Computed properties of CaTaB4C4 (P4/m)

CaTaB4C4 was derived from CaTiB4C4 (P4/m; itself made from YB2C2 by substitution) by replacing Ti by Ta.

How was it computed?
VASP relaxed the cell in PBEsol, with PBE PAW potentials (B, C, Ca_sv, Ta_pv), a 520 eV cutoff, Gaussian smearing of 0.1 eV. A copy was also relaxed with the machine-learned potential MACE-MPA-0.

Computing times, on virtual CPUs of a shared server
Method | k-points | One run
PBEsol (VASP) | 7×7×11 | 2.2 min on 1 CPU
MS2 (VASP) | 7×7×11 | 7.4 min on 1 CPU
MACE-MPA-0 | n/a | under 1 s on 1 CPU
One run is the wall time to compute the 10-atom cell from scratch, at fixed geometry with those k-points, plus any analysis of its bands, orbitals and charges, which differs between methods.

A machine-learned potential finds that this structure, once disturbed, distorts and gains at least 11 meV per atom. The density of states is a broadened average over interpolated bands, and can be 20% or more from the value at the Fermi level itself. The formation energy's elemental references include diamond-cubic C.

Where are the atoms?
{"space_group": "P4/m (No. 83)", "abc_angstrom": [5.288, 5.288, 3.203], "angles": [90, 90, 90], "sites": [["B", "4k", 0.1322, 0.3632, 0.5], ["C", "4k", 0.3305, 0.1579, 0.5], ["Ca", "1c", 0.5, 0.5, 0], ["Ta", "1a", 0, 0, 0]]}

What is known of its stability?
At 0 K, MACE-MPA-0 finds it unstable, with imaginary vibration in a supercell of 80 atoms (down to 149i cm⁻¹).

What does the calculation predict?
Formation energy (eV/atom): PBEsol gives −0.120, MACE-MPA-0 gives −0.068
Volume per atom (Å³): PBEsol gives 8.95, MACE-MPA-0 gives 8.98
Bulk modulus (GPa): MACE-MPA-0 gives 206
Density of states at E_F (states/eV per atom): PBEsol gives 0.15

It has no band gap in PBEsol.